Crystal record: Co2Pt2Cu5 (Imm2)

Co2Pt2Cu5 was derived from Pd4Cu5 (I4/mmm) by replacing Pd by Co, then replacing 50% of the Co by Pt in an ordered pattern. The last r2SCAN run on this cell left a force of 0.18 eV/Å, so it isn't at rest in the electronic state that this run found.

How was it computed?
VASP relaxed the cell in r2SCAN, with PBE PAW potentials (Co, Cu, Pt), a 500 eV cutoff, Gaussian smearing of 0.1 eV. A copy was also relaxed with PBEsol (VASP) and the machine-learned potential MACE-MPA-0.

Computing times, on virtual CPUs of a shared Intel Xeon server
Method | k-points | One run
r2SCAN (VASP) | 9×9×9 | not given
r2SCAN (GPAW) | 9×9×9 | 55 min on 8 CPUs
PBEsol (VASP) | 9×9×9 | not given
mBEEF (VASP) | 9×9×9 | not given
MACE-MPA-0 | n/a | under 1 s on 1 CPU
One run is the wall time to compute the 9-atom cell from scratch, at fixed geometry with those k-points, plus any analysis of its bands, orbitals and charges, which differs between methods.

r2SCAN tends to overstate a metal's moments. The spins were started parallel, and another order may lie lower.

Where are the atoms?
The crystal is orthorhombic (Imm2). Its primitive cell in POSCAR format:
Co2Pt2Cu5
1.0
-3.8799 3.9088 1.843
3.8799 -3.9088 1.843
3.8799 3.9088 -1.843
Cu Pt Co
5 2 2
Direct
0 0.0037 0.0037
0 0.334 0.334
0 0.6618 0.6618
0.3376 0.0006 0.3381
0.6624 0.0006 0.663
0.3244 0.3324 0.6568
0.6756 0.3324 0.008
0.654 0.6672 0.3213
0.346 0.6672 0.0132

What is known of its stability?
At 0 K, MACE-MPA-0 finds no imaginary vibration in a supercell of 72 atoms. Its r2SCAN energy of mixing from Co4Cu5 and Pt4Cu5 in the I4/mmm structure is −45 meV/atom.

What does the calculation predict?
Property | r2SCAN | PBEsol | MACE-MPA-0
Formation energy (eV/atom) | −0.032 | 0.003 | −0.001
Spin moment per atom (μB) | 0.49 | 0.44 | n/a
Volume per atom (Å³) | 12.42 | 12.10 | 12.71
Bulk modulus (GPa) | n/a | n/a | 161

It has no band gap in r2SCAN.